Ba8GaFe3Se4 (Cm)

Ba8GaFe3Se4 was built from Ba2GaSe (Cmcm) by replacing 75% of the Ga by Fe in an ordered pattern.

Method
The geometry is from r2SCAN (VASP, 520 eV cutoff) under symmetry constraints. Values from PBEsol (GPAW) follow a separate relaxation.

Computing times, on virtual CPUs of a shared Intel Xeon server
Method | k-points | One run
r2SCAN (VASP) | 5×5×2 | not given
PBEsol (GPAW) | 5×5×2 | 5.9 min on 8 CPUs
HSE06 (VASP) | 3×3×1 | not given
PBEsol+DMFT (w2dynamics) | 6×6×2 | not given
One run is the wall time to compute the 16-atom cell from scratch, at fixed geometry with those k-points, plus any analysis of its bands, orbitals and charges, which differs between methods. DMFT's k-points and times are for primitive cells, which can have fewer atoms, and one run covers its bands and all the iterations of its loop.

r2SCAN tends to overstate a metal's moments. The density of states is a broadened average over interpolated bands, and can be 20% or more from the value at the Fermi level itself. Bulk Ba8GaFe3Se4 was computed with parallel spins. At its relaxed geometry under PBEsol, one antiparallel start ends about 135 meV per magnetic atom higher, and no other order was tried. That test may not hold for r2SCAN, which finds much larger moments.

Structure
The crystal is monoclinic (Cm). Its primitive cell in POSCAR format:
Ba8GaFe3Se4
1.0
-4.773 4.5235 0.0004
4.773 4.5235 -0.0004
2.3879 0 -13.6283
Fe Ga Se Ba
3 1 4 8
Direct
0.3779 0.8953 0.9651
0.8547 0.3721 0.9651
0.6334 0.1166 0.0353
0.137 0.613 0.0453
0.2202 0.0306 0.3797
0.7194 0.5298 0.3797
0.2781 0.4719 0.6176
0.7813 0.9687 0.6196
0.1584 0.0915 0.1341
0.6585 0.5916 0.1341
0.3415 0.4085 0.8649
0.8415 0.9085 0.8657
0.2812 0.9713 0.6196
0.7787 0.4688 0.6196
0.2187 0.5313 0.3765
0.7197 0.0303 0.3779

Stability
At 0 K, the machine-learned potential SevenNet-l3i5 finds it unstable, with imaginary vibration at the zone centre (down to 33i cm⁻¹). Its r2SCAN energy of mixing from Ba2GaSe and Ba2FeSe in the Cmcm structure is −16 meV/atom.

Properties
Property | Method and value
Formation energy (eV/atom) | r2SCAN gives −1.009, PBEsol gives −0.796
Spin moment per atom (μB) | r2SCAN gives 0.41, PBEsol gives 0.33
Volume per atom (Å³) | r2SCAN gives 36.78, PBEsol gives 34.69
Density of states within 0.4 eV of E_F (states/eV per atom) | r2SCAN gives 0.58, PBEsol gives 0.81

It has no band gap in r2SCAN, and the states at the Fermi level are mainly Fe d and Ba d. The machine-learned potential SevenNet-l3i5 disagrees on the volume per atom, giving 40.38 Å³. Dynamical mean-field theory (PBEsol+DMFT in w2dynamics; U = 6.6 eV and J = 0.82 eV on Fe d; a static U of 3 eV on Se p) describes the paramagnet at 600 K. Such results depend on U and J, and some true Mott insulators stay metals. The paramagnet is a bad metal, in which d electrons of Fe scatter too strongly to form quasiparticles, so it has no mass enhancement. It has unscreened d moments of up to 2.4 μB.